Relaxed structures: YS

The crystal structure of YS was changed from rocksalt to NiAs type, wurtzite or zinc blende. The composition was held, and the atoms and the lattice relaxed within each structure's symmetry.

YS (P63/mmc), started as NiAs type, relaxed in r2SCAN (VASP):
{"group": "P6_3/mmc", "cell": {"a": 3.802, "c": 6.915}, "sites": [["S", "2c", "1/3", "2/3", 0.25], ["Y", "2a", 0, 0, 0]]}

YS (P63/mmc), started as NiAs type, relaxed in PBEsol (GPAW):
{"group": "P6_3/mmc", "cell": {"a": 3.737, "c": 6.884}, "sites": [["S", "2c", "1/3", "2/3", 0.25], ["Y", "2a", 0, 0, 0]]}

YS (P63/mmc), started as wurtzite, relaxed in r2SCAN (VASP):
{"group": "P6_3/mmc", "cell": {"a": 4.656, "c": 5.471}, "sites": [["S", "2c", "1/3", "2/3", 0.25], ["Y", "2d", "1/3", "2/3", 0.75]]}

YS (P63/mmc), started as wurtzite, relaxed in PBEsol (GPAW):
{"group": "P6_3/mmc", "cell": {"a": 4.605, "c": 5.396}, "sites": [["S", "2c", "1/3", "2/3", 0.25], ["Y", "2d", "1/3", "2/3", 0.75]]}

YS (F-43m), relaxed in r2SCAN (VASP):
{"group": "F-43m", "cell": {"a": 6.111}, "sites": [["S", "4d", 0.25, 0.25, 0.75], ["Y", "4a", 0, 0, 0]]}

YS (F-43m), relaxed in PBEsol (GPAW):
{"group": "F-43m", "cell": {"a": 6.041}, "sites": [["S", "4d", 0.25, 0.25, 0.75], ["Y", "4a", 0, 0, 0]]}
